Relaxed structures: TlPbClI2

Hydrostatic pressure was applied to TlPbClI2. The atoms and the lattice relaxed at each pressure.

TlPbClI2 (P4/mmm), unstable to distortion according to a learned potential, relaxed in PBEsol (Quantum ESPRESSO):
{"group": "P4/mmm", "cell": {"a": 6.233, "c": 5.461}, "sites": [["Cl", "1b", 0, 0, 0.5], ["I", "2f", 0, 0.5, 0], ["Pb", "1a", 0, 0, 0], ["Tl", "1d", 0.5, 0.5, 0.5]]}

TlPbClI2 (P4/mmm), at 1.5 GPa, relaxed in PBEsol (Quantum ESPRESSO):
{"group": "P4/mmm", "cell": {"a": 6.097, "c": 5.361}, "sites": [["Cl", "1b", 0, 0, 0.5], ["I", "2f", 0, 0.5, 0], ["Pb", "1a", 0, 0, 0], ["Tl", "1d", 0.5, 0.5, 0.5]]}

TlPbClI2 (P4/mmm), at 3 GPa, relaxed in PBEsol (Quantum ESPRESSO):
{"group": "P4/mmm", "cell": {"a": 5.994, "c": 5.281}, "sites": [["Cl", "1b", 0, 0, 0.5], ["I", "2f", 0, 0.5, 0], ["Pb", "1a", 0, 0, 0], ["Tl", "1d", 0.5, 0.5, 0.5]]}

TlPbClI2 (P4/mmm), at 4.5 GPa, relaxed in PBEsol (Quantum ESPRESSO):
{"group": "P4/mmm", "cell": {"a": 5.911, "c": 5.217}, "sites": [["Cl", "1b", 0, 0, 0.5], ["I", "2f", 0, 0.5, 0], ["Pb", "1a", 0, 0, 0], ["Tl", "1d", 0.5, 0.5, 0.5]]}
